Trigonal CsNiIrCl6 from first principles

This crystal was built from RbMgIrCl6 (P312) by replacing Rb by Cs, then replacing Mg by Ni.

Method
The geometry is from PBEsol (VASP, 500 eV cutoff) under symmetry constraints. Single-point runs followed with the hybrid HSE06 (VASP) and PBEsol+SOC (VASP). Values from the machine-learned potential SevenNet-l3i5+D3(BJ) follow a separate relaxation.

Computing times, on virtual CPUs of a shared Intel Xeon server
Method | k-points | One run
PBEsol (VASP) | 5×5×4 | not given
PBEsol+SOC (VASP) | 5×5×4 | not given
HLE17 (VASP) | 5×5×4 | not given
HSE06 (VASP) | 3×3×2 | not given
SevenNet-l3i5+D3(BJ) | n/a | under 1 s on 1 CPU
PBEsol+DMFT (w2dynamics) | 6×6×4 | 13 min on 8 CPUs
One run is the wall time to compute the 9-atom cell from scratch, at fixed geometry with those k-points, plus any analysis of its bands, orbitals and charges, which differs between methods. Semilocal runs correct the energies, forces and stresses of HSE06 (VASP) for a coarse k-mesh, and a single run's time leaves them out. DMFT's k-points and times are for primitive cells, which can have fewer atoms, and one run covers its bands and all the iterations of its loop.

The HSE06 k-mesh is coarse, which can put its gap about 0.1 eV off. The spins were started parallel, and another order may lie lower.

Properties
Property | PBEsol | HSE06 | PBEsol+SOC | SevenNet-l3i5+D3(BJ)
Band gap (eV) | 1.02 | 3.64 | 0.85 | n/a
Formation energy (eV/atom) | −0.932 | n/a | n/a | −0.942
Spin moment per atom (μB) | 0.22 | 0.22 | 0.22 | n/a
Volume per atom (Å³) | 27.99 | n/a | n/a | 28.00
Bulk modulus (GPa) | 23 | n/a | n/a | 24
Shear modulus (GPa) | 10 | n/a | n/a | 9

In PBEsol the valence edge is mainly Ir d and Cl p; the conduction edge is mainly Ni d. Dynamical mean-field theory (PBEsol+DMFT in w2dynamics; U = 8.9 eV and J = 0.93 eV on Ni d; a static U of 4 eV on Cl p) describes the paramagnet at 600 K. Such results depend on U and J, and a gap is typically 0.6 eV off. The paramagnet is an insulator, whose states are 1% Ni d just below the gap and 0% just above. It has a gap of about 2.3 eV and unscreened d moments of up to 1.9 μB.

Stability
At 0 K, PBEsol finds no imaginary vibration at the zone centre.

Structure
The crystal is trigonal (P312). Its primitive cell in POSCAR format:
CsNiIrCl6
1.0
6.1098 0 0
-3.0549 5.2912 0
0 0 7.7927
Ni Cl Cs Ir
1 6 1 1
Direct
0.3333 0.6667 0.5
0.3625 0.0044 0.6669
0.9956 0.3581 0.6669
0.6419 0.6375 0.6669
0.9956 0.6375 0.3331
0.6419 0.0044 0.3331
0.3625 0.3581 0.3331
0 0 0
0.6667 0.3333 0.5

Cs has 6 Cl at 3.40 Å; Ni has 6 Cl at 2.37 Å; Ir has 6 Cl at 2.33 Å.